KInTeS (I212121)

This crystal was modelled from CuInSe2 (I-42d) by replacing Cu by K, then making a 1 + 1 superlattice of Se and S (001) planes, then replacing Se by Te.

PBE: plane-wave DFT (our DFT code), gave the structure
HSE06@PBE: hybrid DFT (GPAW), at the PBE geometry
SevenNet-0: machine-learned potential, relaxed for itself

Spin-orbit coupling is left out of the properties listed below, though the crystal holds Te. The formation energy's elemental references include the S8 molecule.

The crystal is orthorhombic (I212121). Its primitive cell in JSON:
{"lattice_angstrom": [[-3.8559, -3.6863, -5.0795], [3.8559, -3.6863, 5.0795], [-3.8559, -3.6863, 5.0795]], "species": ["K", "K", "S", "S", "Te", "Te", "In", "In"], "fractional": [[0.9362, 0.0, 0.0638], [0.3138, 0.5, 0.1862], [0.125, 0.9175, 0.4575], [0.625, 0.0825, 0.7925], [0.8264, 0.4514, 0.125], [0.4236, 0.5486, 0.625], [0.4849, 0.0, 0.5151], [0.7651, 0.5, 0.7349]]}

Property | Method and value
Band gap (eV) | PBE gives 1.60, HSE06@PBE gives 2.33
Formation energy (eV/atom) | PBE gives −0.786, SevenNet-0 gives −0.799
Volume per atom (Å³) | PBE gives 36.10, SevenNet-0 gives 35.84
Mean static permittivity | PBE gives 9.9

In PBE the gap is direct; the valence edge is mainly Te p and S p. Local-orbital LDA in the program SIESTA disagrees on the volume per atom, giving 31.84 Å³.

At 0 K, PBE finds no imaginary vibration at the zone centre.

Computing times, on virtual CPUs of a shared Intel Xeon (Granite Rapids) server
Method | k-points | One run
PBE (our DFT code) | 5×5×5 | 2 min on 1 CPU
r2SCAN (VASP) | 5×5×5 | not given
HSE06@PBE (GPAW) | 3×3×3 | not given
SevenNet-0 | n/a | under 1 s on 1 CPU
One run is the wall time to compute the 8-atom cell from scratch, at fixed geometry with those k-points, plus any analysis of its bands, orbitals and charges, which differs between methods.